Relaxed structures: C2H8FN4O4P

Hydrostatic pressure was applied to C2H8FN4O4P. The atoms and the lattice relaxed at each pressure.

C2H8FN4O4P (Cc), relaxed in r2SCAN+D3(BJ)-ATM (our DFT code):
{"group": "Cc", "cell": {"a": 6.612, "b": 6.945, "c": 16.11, "beta": 98.03}, "sites": [["C", "4a", 0.1847, 0.4683, 0.0114], ["C", "4a", 0.4383, 0.443, 0.4223], ["F", "4a", 0.2471, 0.3769, 0.7247], ["H", "4a", 0.1032, 0.1635, 0.8382], ["H", "4a", 0.1196, 0.4182, 0.3946], ["H", "4a", 0.2166, 0.047, 0.1921], ["H", "4a", 0.2732, 0.359, 0.1265], ["H", "4a", 0.3382, 0.3006, 0.3111], ["H", "4a", 0.3786, 0.0109, 0.9718], ["H", "4a", 0.4396, 0.0615, 0.5739], ["H", "4a", 0.4704, 0.4114, 0.065], ["N", "4a", 0.2386, 0.4658, 0.4383], ["N", "4a", 0.3217, 0.4081, 0.0736], ["N", "4a", 0.4583, 0.3496, 0.3515], ["N", "4a", 0.4882, 0.0331, 0.5183], ["O", "4a", 0.0853, 0.0035, 0.4711], ["O", "4a", 0.1018, 0.227, 0.214], ["O", "4a", 0.304, 0.0581, 0.6719], ["O", "4a", 0.3998, 0.1383, 0.8269], ["P", "4a", 0.4044, 0.2054, 0.7394]]}

C2H8FN4O4P (Cc), at 1.5 GPa, relaxed in r2SCAN+D3(BJ) (our DFT code):
{"group": "Cc", "cell": {"a": 6.585, "b": 6.697, "c": 15.591, "beta": 100.21}, "sites": [["C", "4a", 0.195, 0.4636, 0.013], ["C", "4a", 0.4415, 0.4385, 0.4219], ["F", "4a", 0.2262, 0.3982, 0.722], ["H", "4a", 0.1008, 0.1805, 0.8375], ["H", "4a", 0.1196, 0.4054, 0.3948], ["H", "4a", 0.1972, 0.0339, 0.1869], ["H", "4a", 0.2931, 0.3359, 0.1294], ["H", "4a", 0.3323, 0.2749, 0.3109], ["H", "4a", 0.3851, 0.0143, 0.9728], ["H", "4a", 0.4537, 0.0711, 0.5773], ["H", "4a", 0.4856, 0.3917, 0.0661], ["N", "4a", 0.2428, 0.461, 0.4385], ["N", "4a", 0.3374, 0.3914, 0.0755], ["N", "4a", 0.4561, 0.3337, 0.3507], ["N", "4a", 0.499, 0.0342, 0.5206], ["O", "4a", 0.0872, 0.2041, 0.215], ["O", "4a", 0.0925, 0.009, 0.4708], ["O", "4a", 0.2891, 0.0724, 0.6663], ["O", "4a", 0.3884, 0.1513, 0.8283], ["P", "4a", 0.389, 0.2233, 0.7382]]}

C2H8FN4O4P (Cc), at 1.5 GPa, relaxed in rVV10 (Quantum ESPRESSO):
{"group": "Cc", "cell": {"a": 6.614, "b": 6.748, "c": 15.704, "beta": 100.18}, "sites": [["C", "4a", 0.1937, 0.4639, 0.0132], ["C", "4a", 0.4413, 0.4361, 0.4217], ["F", "4a", 0.2268, 0.4052, 0.7214], ["H", "4a", 0.1017, 0.184, 0.8372], ["H", "4a", 0.1181, 0.4022, 0.3953], ["H", "4a", 0.1996, 0.0286, 0.186], ["H", "4a", 0.2933, 0.3336, 0.1294], ["H", "4a", 0.3326, 0.2702, 0.3107], ["H", "4a", 0.3815, 0.0148, 0.9738], ["H", "4a", 0.4513, 0.0703, 0.578], ["H", "4a", 0.4859, 0.3888, 0.066], ["N", "4a", 0.2416, 0.4586, 0.4387], ["N", "4a", 0.3372, 0.3892, 0.0754], ["N", "4a", 0.4565, 0.3296, 0.3506], ["N", "4a", 0.4969, 0.0333, 0.5213], ["O", "4a", 0.0921, 0.2003, 0.2161], ["O", "4a", 0.0931, 0.0085, 0.4703], ["O", "4a", 0.2904, 0.0781, 0.665], ["O", "4a", 0.3868, 0.1549, 0.8283], ["P", "4a", 0.3913, 0.228, 0.7383]]}

C2H8FN4O4P (Cc), at 1.5 GPa, relaxed in r2SCAN+D3(BJ)-ATM (our DFT code):
{"group": "Cc", "cell": {"a": 6.589, "b": 6.722, "c": 15.606, "beta": 100.07}, "sites": [["C", "4a", 0.1945, 0.4636, 0.0128], ["C", "4a", 0.4413, 0.4384, 0.4219], ["F", "4a", 0.2269, 0.397, 0.7221], ["H", "4a", 0.1007, 0.1803, 0.8374], ["H", "4a", 0.1197, 0.4051, 0.3949], ["H", "4a", 0.1982, 0.0338, 0.1874], ["H", "4a", 0.2921, 0.3358, 0.129], ["H", "4a", 0.3326, 0.2753, 0.311], ["H", "4a", 0.3851, 0.0146, 0.9729], ["H", "4a", 0.4531, 0.0711, 0.5771], ["H", "4a", 0.4848, 0.3919, 0.0658], ["N", "4a", 0.2426, 0.4607, 0.4385], ["N", "4a", 0.3366, 0.3915, 0.0752], ["N", "4a", 0.456, 0.3343, 0.3506], ["N", "4a", 0.4987, 0.0341, 0.5206], ["O", "4a", 0.0876, 0.2047, 0.215], ["O", "4a", 0.0922, 0.0088, 0.4706], ["O", "4a", 0.2903, 0.0719, 0.6669], ["O", "4a", 0.3889, 0.1518, 0.8285], ["P", "4a", 0.3898, 0.2231, 0.7383]]}

C2H8FN4O4P (Cc), at 3 GPa, relaxed in r2SCAN+D3(BJ) (our DFT code):
{"group": "Cc", "cell": {"a": 6.591, "b": 6.52, "c": 15.285, "beta": 101.19}, "sites": [["C", "4a", 0.199, 0.4607, 0.0138], ["C", "4a", 0.4427, 0.4378, 0.4214], ["F", "4a", 0.2147, 0.4045, 0.7204], ["H", "4a", 0.0992, 0.1883, 0.8365], ["H", "4a", 0.1206, 0.3986, 0.3947], ["H", "4a", 0.1902, 0.0302, 0.1842], ["H", "4a", 0.3012, 0.3215, 0.1312], ["H", "4a", 0.3304, 0.26, 0.3109], ["H", "4a", 0.3891, 0.0158, 0.9723], ["H", "4a", 0.459, 0.0756, 0.5786], ["H", "4a", 0.4903, 0.3796, 0.0665], ["N", "4a", 0.0037, 0.4646, 0.0214], ["N", "4a", 0.2451, 0.459, 0.4384], ["N", "4a", 0.3433, 0.3829, 0.077], ["N", "4a", 0.4548, 0.3278, 0.3493], ["O", "4a", 0.0806, 0.1921, 0.2174], ["O", "4a", 0.0949, 0.0142, 0.4704], ["O", "4a", 0.2881, 0.0741, 0.6639], ["O", "4a", 0.3824, 0.1542, 0.83], ["P", "4a", 0.3827, 0.2298, 0.7383]]}

C2H8FN4O4P (Cc), at 3 GPa, relaxed in rVV10 (our DFT code):
{"group": "Cc", "cell": {"a": 6.617, "b": 6.58, "c": 15.491, "beta": 101.02}, "sites": [["C", "4a", 0.1974, 0.4617, 0.0138], ["C", "4a", 0.4423, 0.4391, 0.4213], ["F", "4a", 0.2158, 0.4077, 0.7204], ["H", "4a", 0.101, 0.1845, 0.8364], ["H", "4a", 0.1191, 0.4003, 0.3947], ["H", "4a", 0.193, 0.0289, 0.1834], ["H", "4a", 0.2996, 0.3263, 0.1315], ["H", "4a", 0.3313, 0.2626, 0.3107], ["H", "4a", 0.385, 0.0138, 0.9725], ["H", "4a", 0.4559, 0.0713, 0.579], ["H", "4a", 0.4902, 0.381, 0.0668], ["N", "4a", 0.0013, 0.4656, 0.0216], ["N", "4a", 0.2438, 0.46, 0.4384], ["N", "4a", 0.3422, 0.3854, 0.0771], ["N", "4a", 0.4559, 0.329, 0.3497], ["O", "4a", 0.0867, 0.1928, 0.2186], ["O", "4a", 0.095, 0.0164, 0.4702], ["O", "4a", 0.2894, 0.0766, 0.6628], ["O", "4a", 0.3815, 0.1528, 0.8293], ["P", "4a", 0.3855, 0.2302, 0.7384]]}

C2H8FN4O4P (Cc), at 3 GPa, relaxed in r2SCAN+D3(BJ)-ATM (our DFT code):
{"group": "Cc", "cell": {"a": 6.595, "b": 6.545, "c": 15.307, "beta": 101.14}, "sites": [["C", "4a", 0.1988, 0.4611, 0.0137], ["C", "4a", 0.4426, 0.4374, 0.4215], ["F", "4a", 0.215, 0.4039, 0.7203], ["H", "4a", 0.0992, 0.1883, 0.8367], ["H", "4a", 0.1206, 0.398, 0.395], ["H", "4a", 0.1907, 0.0297, 0.1845], ["H", "4a", 0.3006, 0.3215, 0.1308], ["H", "4a", 0.3307, 0.2601, 0.3113], ["H", "4a", 0.3892, 0.0164, 0.9723], ["H", "4a", 0.4588, 0.0755, 0.5784], ["H", "4a", 0.4897, 0.3801, 0.0662], ["N", "4a", 0.0036, 0.465, 0.0213], ["N", "4a", 0.2449, 0.4584, 0.4386], ["N", "4a", 0.3428, 0.3832, 0.0767], ["N", "4a", 0.4548, 0.3281, 0.3494], ["O", "4a", 0.0806, 0.1923, 0.2171], ["O", "4a", 0.0946, 0.0137, 0.4704], ["O", "4a", 0.2885, 0.074, 0.6642], ["O", "4a", 0.3829, 0.1552, 0.83], ["P", "4a", 0.3831, 0.2298, 0.7383]]}

C2H8FN4O4P (Cc), at 4.5 GPa, relaxed in r2SCAN+D3(BJ) (our DFT code):
{"group": "Cc", "cell": {"a": 6.596, "b": 6.379, "c": 15.052, "beta": 101.87}, "sites": [["C", "4a", 0.2018, 0.4592, 0.0144], ["C", "4a", 0.4434, 0.4366, 0.421], ["F", "4a", 0.2061, 0.4085, 0.7192], ["H", "4a", 0.0979, 0.1942, 0.8355], ["H", "4a", 0.1214, 0.3927, 0.3945], ["H", "4a", 0.1853, 0.0282, 0.1823], ["H", "4a", 0.3074, 0.3104, 0.1324], ["H", "4a", 0.3292, 0.2488, 0.3108], ["H", "4a", 0.392, 0.0169, 0.9718], ["H", "4a", 0.4627, 0.079, 0.5797], ["H", "4a", 0.4934, 0.3721, 0.0665], ["N", "4a", 0.0069, 0.4634, 0.0219], ["N", "4a", 0.2465, 0.4567, 0.4383], ["N", "4a", 0.3476, 0.378, 0.0782], ["N", "4a", 0.4536, 0.3236, 0.3479], ["O", "4a", 0.0761, 0.1834, 0.2196], ["O", "4a", 0.0964, 0.0171, 0.4703], ["O", "4a", 0.2879, 0.0742, 0.6623], ["O", "4a", 0.3777, 0.1556, 0.8314], ["P", "4a", 0.3782, 0.234, 0.7386]]}

C2H8FN4O4P (Cc), at 4.5 GPa, relaxed in rVV10 (Quantum ESPRESSO):
{"group": "Cc", "cell": {"a": 6.631, "b": 6.409, "c": 15.209, "beta": 101.97}, "sites": [["C", "4a", 0.2009, 0.46, 0.0146], ["C", "4a", 0.4435, 0.4352, 0.4211], ["F", "4a", 0.2051, 0.4137, 0.7185], ["H", "4a", 0.0986, 0.1956, 0.8355], ["H", "4a", 0.1204, 0.3907, 0.395], ["H", "4a", 0.1876, 0.0248, 0.1806], ["H", "4a", 0.3078, 0.3107, 0.1327], ["H", "4a", 0.3294, 0.2458, 0.311], ["H", "4a", 0.3887, 0.0167, 0.9722], ["H", "4a", 0.4607, 0.0769, 0.5799], ["H", "4a", 0.4936, 0.3707, 0.0668], ["N", "4a", 0.0051, 0.4644, 0.0222], ["N", "4a", 0.2458, 0.4551, 0.4387], ["N", "4a", 0.3476, 0.3777, 0.0784], ["N", "4a", 0.4541, 0.3207, 0.3482], ["O", "4a", 0.0797, 0.1796, 0.2208], ["O", "4a", 0.0972, 0.0171, 0.4703], ["O", "4a", 0.2894, 0.0782, 0.6608], ["O", "4a", 0.3765, 0.1566, 0.8309], ["P", "4a", 0.38, 0.2369, 0.7385]]}

C2H8FN4O4P (Cc), at 4.5 GPa, relaxed in r2SCAN+D3(BJ)-ATM (our DFT code):
{"group": "Cc", "cell": {"a": 6.599, "b": 6.399, "c": 15.058, "beta": 101.86}, "sites": [["C", "4a", 0.2018, 0.4595, 0.0143], ["C", "4a", 0.4434, 0.4357, 0.4211], ["F", "4a", 0.2064, 0.4083, 0.7189], ["H", "4a", 0.098, 0.1949, 0.8357], ["H", "4a", 0.1215, 0.3914, 0.3948], ["H", "4a", 0.1854, 0.028, 0.1826], ["H", "4a", 0.307, 0.3093, 0.1319], ["H", "4a", 0.3294, 0.2482, 0.3111], ["H", "4a", 0.3922, 0.0177, 0.9719], ["H", "4a", 0.4627, 0.0792, 0.5795], ["H", "4a", 0.493, 0.3723, 0.0663], ["N", "4a", 0.0069, 0.4638, 0.0218], ["N", "4a", 0.2466, 0.4556, 0.4385], ["N", "4a", 0.3473, 0.3778, 0.078], ["N", "4a", 0.4536, 0.3233, 0.3479], ["O", "4a", 0.0759, 0.1839, 0.2192], ["O", "4a", 0.0963, 0.0161, 0.4703], ["O", "4a", 0.2878, 0.0739, 0.6626], ["O", "4a", 0.3781, 0.1569, 0.8315], ["P", "4a", 0.3783, 0.234, 0.7385]]}
